Relaxed structures: WS2

In WS2, one W atom in 8 was replaced by Si, Ba or La. All runs used one cell of 24 atoms, in which the atoms and the lattice relaxed.

Si substituting for W in WS2 (P63/mmc), 1 in 8, relaxed in r2SCAN+D3(BJ) (our DFT code):
{"group": "P-6m2", "cell": {"a": 6.39, "c": 12.26}, "sites": [["S", "2g", 0, 0, 0.3737], ["S", "2i", "2/3", "1/3", 0.1277], ["S", "6n", 0.0001, 0.5001, 0.3735], ["S", "6n", 0.1627, 0.3253, 0.1214], ["Si", "1a", 0, 0, 0], ["W", "1f", "2/3", "1/3", 0.5], ["W", "3j", 0.5028, 0.0055, 0], ["W", "3k", 0.1666, 0.3333, 0.5]]}

Si substituting for W in WS2 (P63/mmc), 1 in 8, relaxed in rVV10 (our DFT code):
{"group": "P-6m2", "cell": {"a": 6.488, "c": 12.342}, "sites": [["S", "2g", 0, 0, 0.3726], ["S", "2i", "2/3", "1/3", 0.1285], ["S", "6n", 0.0002, 0.5001, 0.3725], ["S", "6n", 0.1634, 0.3267, 0.1228], ["Si", "1a", 0, 0, 0], ["W", "1f", "2/3", "1/3", 0.5], ["W", "3j", 0.5021, 0.0043, 0], ["W", "3k", 0.1666, 0.3333, 0.5]]}

Si substituting for W in WS2 (P63/mmc), 1 in 8, relaxed in vdW-DF3-opt1 (Quantum ESPRESSO):
{"group": "P-6m2", "cell": {"a": 6.385, "c": 12.192}, "sites": [["S", "2g", 0, 0, 0.3719], ["S", "2i", "2/3", "1/3", 0.1297], ["S", "6n", 0.0002, 0.5001, 0.3717], ["S", "6n", 0.1634, 0.3268, 0.1235], ["Si", "1a", 0, 0, 0], ["W", "1f", "2/3", "1/3", 0.5], ["W", "3j", 0.5027, 0.0053, 0], ["W", "3k", 0.1666, 0.3333, 0.5]]}

Si substituting for W in WS2 (P63/mmc), 1 in 8, relaxed in r2SCAN+rVV10 (our DFT code):
{"group": "P-6m2", "cell": {"a": 6.396, "c": 12.336}, "sites": [["S", "2g", 0, 0, 0.3743], ["S", "2i", "2/3", "1/3", 0.1272], ["S", "6n", 0.0001, 0.5001, 0.3742], ["S", "6n", 0.1628, 0.3255, 0.1209], ["Si", "1a", 0, 0, 0], ["W", "1f", "2/3", "1/3", 0.5], ["W", "3j", 0.5028, 0.0056, 0], ["W", "3k", 0.1666, 0.3333, 0.5]]}

Si substituting for W in WS2 (P63/mmc), 1 in 8, relaxed in HSE06+D3(BJ) (VASP):
{"group": "P-6m2", "cell": {"a": 6.287, "c": 11.777}, "sites": [["S", "2g", 0, 0, 0.3687], ["S", "2i", "2/3", "1/3", 0.1335], ["S", "6n", 0.0003, 0.5001, 0.3685], ["S", "6n", 0.1622, 0.3245, 0.1257], ["Si", "1a", 0, 0, 0], ["W", "1f", "2/3", "1/3", 0.5], ["W", "3j", 0.5038, 0.0076, 0], ["W", "3k", 0.1666, 0.3332, 0.5]]}

Ba substituting for W in WS2 (P63/mmc), 1 in 8, spin-polarized, relaxed in r2SCAN+D3(BJ) (our DFT code):
{"group": "P-6m2", "cell": {"a": 6.604, "c": 12.298}, "sites": [["Ba", "1a", 0, 0, 0], ["S", "2g", 0, 0, 0.3766], ["S", "2i", "2/3", "1/3", 0.1198], ["S", "6n", 0.1895, 0.3789, 0.1348], ["S", "6n", 0.5002, 0.0004, 0.3768], ["W", "1f", "2/3", "1/3", 0.5], ["W", "3j", 0.0153, 0.5076, 0], ["W", "3k", 0.1667, 0.3334, 0.5]]}

Ba substituting for W in WS2 (P63/mmc), 1 in 8, spin-polarized, relaxed in rVV10 (our DFT code) (doubtful):
{"group": "P-6m2", "cell": {"a": 6.708, "c": 12.323}, "sites": [["Ba", "1a", 0, 0, 0], ["S", "2g", 0, 0, 0.3751], ["S", "2i", "2/3", "1/3", 0.1198], ["S", "6n", 0.1897, 0.3793, 0.1364], ["S", "6n", 0.5002, 0.0005, 0.3753], ["W", "1f", "2/3", "1/3", 0.5], ["W", "3j", 0.0185, 0.5092, 0], ["W", "3k", 0.1667, 0.3334, 0.5]]}

Ba substituting for W in WS2 (P63/mmc), 1 in 8, spin-polarized, relaxed in r2SCAN+rVV10 (our DFT code):
{"group": "P-6m2", "cell": {"a": 6.609, "c": 12.353}, "sites": [["Ba", "1a", 0, 0, 0], ["S", "2g", 0, 0, 0.377], ["S", "2i", "2/3", "1/3", 0.1194], ["S", "6n", 0.1894, 0.3788, 0.1343], ["S", "6n", 0.5002, 0.0003, 0.3771], ["W", "1f", "2/3", "1/3", 0.5], ["W", "3j", 0.0154, 0.5077, 0], ["W", "3k", 0.1667, 0.3334, 0.5]]}

La substituting for W in WS2 (P63/mmc), 1 in 8, spin-polarized, relaxed in r2SCAN+D3(BJ) (our DFT code):
{"group": "P-6m2", "cell": {"a": 6.564, "c": 12.325}, "sites": [["La", "1a", 0, 0, 0], ["S", "2g", 0, 0, 0.3764], ["S", "2i", "2/3", "1/3", 0.1199], ["S", "6n", 0.1848, 0.3696, 0.1342], ["S", "6n", 0.5001, 0.0003, 0.3765], ["W", "1f", "2/3", "1/3", 0.5], ["W", "3j", 0.0147, 0.5073, 0], ["W", "3k", 0.1667, 0.3334, 0.5]]}

La substituting for W in WS2 (P63/mmc), 1 in 8, spin-polarized, relaxed in rVV10 (our DFT code) (doubtful):
{"group": "P-6m2", "cell": {"a": 6.666, "c": 12.338}, "sites": [["La", "1a", 0, 0, 0], ["S", "2g", 0, 0, 0.3748], ["S", "2i", "2/3", "1/3", 0.1212], ["S", "6n", 0.1843, 0.3685, 0.1352], ["S", "6n", 0.5001, 0.0002, 0.3749], ["W", "1f", "2/3", "1/3", 0.5], ["W", "3j", 0.0145, 0.5073, 0], ["W", "3k", 0.1667, 0.3334, 0.5]]}

La substituting for W in WS2 (P63/mmc), 1 in 8, spin-polarized, relaxed in r2SCAN+rVV10 (our DFT code):
{"group": "P-6m2", "cell": {"a": 6.568, "c": 12.392}, "sites": [["La", "1a", 0, 0, 0], ["S", "2g", 0, 0, 0.3769], ["S", "2i", "2/3", "1/3", 0.1195], ["S", "6n", 0.1848, 0.3695, 0.1336], ["S", "6n", 0.5001, 0.0002, 0.377], ["W", "1f", "2/3", "1/3", 0.5], ["W", "3j", 0.0145, 0.5072, 0], ["W", "3k", 0.1667, 0.3334, 0.5]]}
